Zn4HfSnO8 (P2/m)

This crystal was modelled from Cd4HfSnO8 (P2/m; itself made from Cd2SnO4 by substitution) by replacing Cd by Zn.

How was it computed?
Structure relaxed by PBE in the program VASP. Also run on that structure: the hybrid HSE06@PBE (GPAW). Relaxed separately: the machine-learned potential SevenNet-l3i5.

Computing times, on virtual CPUs of a shared server
Method | k-points | One run
PBE (VASP) | 6×10×3 | not given
HSE06@PBE (GPAW) | 3×6×2 | 8.4 min on 8 CPUs
SevenNet-l3i5 | n/a | 1.4 s on 1 CPU
One run is the wall time to compute the 14-atom cell from scratch, at fixed geometry with those k-points, plus any analysis of its bands, orbitals and charges, which differs between methods.

An atom moved by 1.1 Å as the cell relaxed, so its bonds may not be those that it was built with.

Where are the atoms?
Monoclinic, P2/m (No. 10), with a = 5.272 Å, b = 3.291 Å, c = 9.752 Å, β = 90.2°
O 2m (0.693, 0, 0.125), 2m (0.185, 0, 0.378), 2n (0.358, 1/2, 0.618), 2n (0.148, 1/2, 0.120)
Zn 2n (0.010, 1/2, 0.324), 2n (0.516, 1/2, 0.174)
Sn 1a (0, 0, 0)
Hf 1g (1/2, 0, 1/2)

Hf has 6 O at 2.04 to 2.14 Å; Zn has 4 O at 1.95 to 2.13 Å; Sn has 6 O at 2.03 to 2.16 Å.

What is known of its stability?
At 0 K, SevenNet-l3i5 finds no imaginary vibration in a supercell of 56 atoms.

What does the calculation predict?
Property | Method and value
Band gap (eV) | PBE gives 1.56, HSE06@PBE gives 3.17
Formation energy (eV/atom) | PBE gives −1.875, SevenNet-l3i5 gives −1.875
Volume per atom (Å³) | PBE gives 12.09, SevenNet-l3i5 gives 12.10
Bulk modulus (GPa) | SevenNet-l3i5 gives 149
Harmonic-mean electron mass (m_e) | PBE gives 0.237
Harmonic-mean hole mass (m_e) | PBE gives 1.22

In PBE the gap is nearly direct; the valence edge is mainly O p. TASK in the program GPAW has no result, as it didn't converge within the allowed steps.